Relaxed structures: ScPdGa

One point defect at a time was put into ScPdGa: Sc vacancy; Sc-on-Ga antisite; Pd vacancy. The perfect cell has 36 atoms. Its lattice was held, and the atoms relaxed.

ScPdGa (P-6m2), relaxed in r2SCAN:
{"group": "P-6m2", "cell": {"a": 4.367, "c": 3.154}, "sites": [["Ga", "1f", "2/3", "1/3", 0.5], ["Pd", "1d", "1/3", "2/3", 0.5], ["Sc", "1a", 0, 0, 0]]}

A neutral Sc vacancy in ScPdGa (P-6m2), 36-atom cell, relaxed in r2SCAN:
{"group": "P-6m2", "cell": {"a": 8.733, "c": 9.462}, "sites": [["Ga", "1d", "1/3", "2/3", 0.5], ["Ga", "2h", "1/3", "2/3", 0.2051], ["Ga", "3k", 0.3267, 0.1633, 0.5], ["Ga", "6n", 0.3302, 0.1651, 0.1491], ["Pd", "1f", "2/3", "1/3", 0.5], ["Pd", "2i", "2/3", "1/3", 0.1507], ["Pd", "3k", 0.1651, 0.3301, 0.5], ["Pd", "6n", 0.1687, 0.3374, 0.1723], ["Sc", "2g", 0, 0, 0.3201], ["Sc", "3j", 0.0285, 0.5143, 0], ["Sc", "6n", 0.5076, 0.0152, 0.3326]]}

A neutral Sc vacancy in ScPdGa (P-6m2), 36-atom cell, relaxed in PBEsol:
{"group": "P-6m2", "cell": {"a": 8.704, "c": 9.267}, "sites": [["Ga", "1d", "1/3", "2/3", 0.5], ["Ga", "2h", "1/3", "2/3", 0.1985], ["Ga", "3k", 0.3274, 0.1637, 0.5], ["Ga", "6n", 0.3303, 0.1652, 0.1523], ["Pd", "1f", "2/3", "1/3", 0.5], ["Pd", "2i", "2/3", "1/3", 0.1535], ["Pd", "3k", 0.1654, 0.3307, 0.5], ["Pd", "6n", 0.1681, 0.3363, 0.171], ["Sc", "2g", 0, 0, 0.3191], ["Sc", "3j", 0.0236, 0.5118, 0], ["Sc", "6n", 0.5058, 0.0115, 0.333]]}

A neutral Sc-on-Ga antisite in ScPdGa (P-6m2), 36-atom cell, relaxed in r2SCAN:
{"group": "P-6m2", "cell": {"a": 8.733, "c": 9.462}, "sites": [["Ga", "2g", 0, 0, 0.3128], ["Ga", "3j", 0.5021, 0.0042, 0], ["Ga", "6n", 0.5012, 0.0025, 0.3528], ["Pd", "1c", "1/3", "2/3", 0], ["Pd", "2h", "1/3", "2/3", 0.3514], ["Pd", "3j", 0.3384, 0.1692, 0], ["Pd", "6n", 0.3312, 0.1656, 0.3077], ["Sc", "1a", 0, 0, 0], ["Sc", "1f", "2/3", "1/3", 0.5], ["Sc", "2i", "2/3", "1/3", 0.1729], ["Sc", "3k", 0.151, 0.3019, 0.5], ["Sc", "6n", 0.1825, 0.365, 0.1734]]}

A neutral Sc-on-Ga antisite in ScPdGa (P-6m2), 36-atom cell, relaxed in PBEsol:
{"group": "P-6m2", "cell": {"a": 8.704, "c": 9.267}, "sites": [["Ga", "2g", 0, 0, 0.3174], ["Ga", "3j", 0.5017, 0.0033, 0], ["Ga", "6n", 0.5011, 0.0022, 0.3499], ["Pd", "1c", "1/3", "2/3", 0], ["Pd", "2h", "1/3", "2/3", 0.3489], ["Pd", "3j", 0.3379, 0.169, 0], ["Pd", "6n", 0.3313, 0.1656, 0.3133], ["Sc", "1a", 0, 0, 0], ["Sc", "1f", "2/3", "1/3", 0.5], ["Sc", "2i", "2/3", "1/3", 0.1717], ["Sc", "3k", 0.1537, 0.3074, 0.5], ["Sc", "6n", 0.1807, 0.3614, 0.1729]]}

A neutral Pd vacancy in ScPdGa (P-6m2), 36-atom cell, relaxed in r2SCAN:
{"group": "P-6m2", "cell": {"a": 8.733, "c": 9.462}, "sites": [["Ga", "1e", "2/3", "1/3", 0], ["Ga", "2i", "2/3", "1/3", 0.2942], ["Ga", "3j", 0.1644, 0.3287, 0], ["Ga", "6n", 0.1655, 0.3309, 0.3343], ["Pd", "2g", 0, 0, 0.3529], ["Pd", "3j", 0.0042, 0.5021, 0], ["Pd", "6n", 0.5007, 0.0014, 0.3272], ["Sc", "1d", "1/3", "2/3", 0.5], ["Sc", "2h", "1/3", "2/3", 0.1661], ["Sc", "3k", 0.3596, 0.1798, 0.5], ["Sc", "6n", 0.3172, 0.1586, 0.168]]}

A neutral Pd vacancy in ScPdGa (P-6m2), 36-atom cell, relaxed in PBEsol:
{"group": "P-6m2", "cell": {"a": 8.704, "c": 9.267}, "sites": [["Ga", "1e", "2/3", "1/3", 0], ["Ga", "2i", "2/3", "1/3", 0.2978], ["Ga", "3j", 0.1635, 0.327, 0], ["Ga", "6n", 0.1655, 0.331, 0.3343], ["Pd", "2g", 0, 0, 0.3512], ["Pd", "3j", 0.0043, 0.5021, 0], ["Pd", "6n", 0.5004, 0.0007, 0.3284], ["Sc", "1d", "1/3", "2/3", 0.5], ["Sc", "2h", "1/3", "2/3", 0.1661], ["Sc", "3k", 0.358, 0.179, 0.5], ["Sc", "6n", 0.3193, 0.1597, 0.1681]]}
